Relaxed structures: Sc3Pt2In

Films of Sc3Pt2In were cut with (110) or (101) faces. Each has the bulk's composition, and bare surfaces. Indices refer to the conventional cell of the ordered crystal (P4/mmm). The in-plane lattice was held at the bulk's, and all atoms relaxed.

The (110) surface of Sc3Pt2In (P4/mmm), 9.3 Å film, relaxed in r2SCAN:
24
Lattice="10.5128 0 0 0 4.702 0 0 0 19.9914" pbc="T T F"
In 5.256 0 6.332
Sc 3.164 2.351 6.41
Sc 7.348 2.351 6.41
Sc 0 2.351 6.575
Pt 1.662 0 6.776
Pt 8.851 0 6.776
In 5.256 2.351 8.704
Sc 3.286 0 8.818
Sc 7.227 0 8.818
Pt 1.763 2.351 8.808
Pt 8.75 2.351 8.808
Sc 0 0 8.888
Sc 0 2.351 11.103
Pt 1.763 0 11.184
Pt 8.75 0 11.184
Sc 3.286 2.351 11.174
Sc 7.227 2.351 11.174
In 5.256 0 11.287
Pt 1.662 2.351 13.215
Pt 8.851 2.351 13.215
Sc 0 0 13.416
Sc 3.164 0 13.581
Sc 7.348 0 13.581
In 5.256 2.351 13.659

The (110) surface of Sc3Pt2In (P4/mmm), 9.3 Å film, relaxed in PBEsol:
24
Lattice="10.4095 0 0 0 4.661 0 0 0 19.9914" pbc="T T F"
In 5.205 0 6.363
Sc 3.14 2.33 6.435
Sc 7.27 2.33 6.435
Sc 0 2.33 6.588
Pt 1.645 0 6.801
Pt 8.765 0 6.801
In 5.205 2.33 8.72
Sc 3.27 0 8.83
Sc 7.139 0 8.83
Pt 1.746 2.33 8.816
Pt 8.664 2.33 8.816
Sc 0 0 8.903
Sc 0 2.33 11.089
Pt 1.746 0 11.175
Pt 8.664 0 11.175
Sc 3.27 2.33 11.162
Sc 7.139 2.33 11.162
In 5.205 0 11.272
Pt 1.645 2.33 13.19
Pt 8.765 2.33 13.19
Sc 0 0 13.404
Sc 3.14 0 13.557
Sc 7.27 0 13.557
In 5.205 2.33 13.629
